Crystal record: Ba2LiAg3In3Ge (P-4m2)

Ba2LiAg3In3Ge was modelled from Ba2MgAg3Sn4 (P-4m2) by replacing Mg by Li, then replacing Sn by In, then replacing 25% of the In by Ge in an ordered pattern.

How was it computed?
The geometry is from r2SCAN (VASP, 520 eV cutoff) under symmetry constraints. Values from PBEsol (GPAW) and the machine-learned potential PET-OMat-S follow a separate relaxation.

Computing times, on virtual CPUs of a shared Intel Xeon server
Method | k-points | One run
r2SCAN (VASP) | 7×7×3 | not given
PBEsol (GPAW) | 7×7×3 | 2.5 min on 2 CPUs
PET-OMat-S | n/a | under 1 s on 1 CPU
One run is the wall time to compute the 10-atom cell from scratch, at fixed geometry with those k-points, plus any analysis of its bands, orbitals and charges, which differs between methods.

A machine-learned potential finds that this structure, once disturbed, distorts and gains at least 5 meV per atom. Optical values are for the mean permittivity over polarisations, from direct transitions, broadened by 0.1 eV or more, and lack excitons, local fields and phonons. They have a k-mesh of their own (10×10×4), which can leave them a few per cent off. Free electrons have Gaussian fillings of 0.2 eV here, and an assumed damping of 0.1 eV. In tests on known metals, the reflectance of orange or red light was typically 5 points off, but up to 30 in coloured ones such as copper and gold. In tests on known crystals, the index and extinction at 193 nm were typically 0.1 off, and at times 0.6.

Where are the atoms?
The crystal is tetragonal (P-4m2). Its primitive cell in POSCAR format:
Ba2LiAg3In3Ge
1.0
4.8448 0 0
0 4.8448 0
0 0 11.1842
Li Ag Ge In Ba
1 3 1 3 2
Direct
0 0 0
0.5 0.5 0
0 0.5 0.6264
0.5 0 0.3736
0.5 0.5 0.5
0 0 0.5
0 0.5 0.879
0.5 0 0.121
0 0.5 0.2593
0.5 0 0.7407

What does the calculation predict?
Property | Method and value
Formation energy (eV/atom) | r2SCAN gives −0.317, PBEsol gives −0.288, PET-OMat-S gives −0.284
Volume per atom (Å³) | r2SCAN gives 26.25, PBEsol gives 25.24, PET-OMat-S gives 27.07
Reflectance at 589 nm (%) | r2SCAN gives 63.9, PBEsol gives 64.4
Refractive index at 589 nm | r2SCAN gives 1.68, PBEsol gives 1.67
Extinction coefficient at 193 nm | r2SCAN gives 1.62, PBEsol gives 1.63

It has no band gap in r2SCAN.

What is known of its stability?
At 0 K, PET-OMat-S finds it unstable, with imaginary vibration at the zone centre (down to 34i cm⁻¹).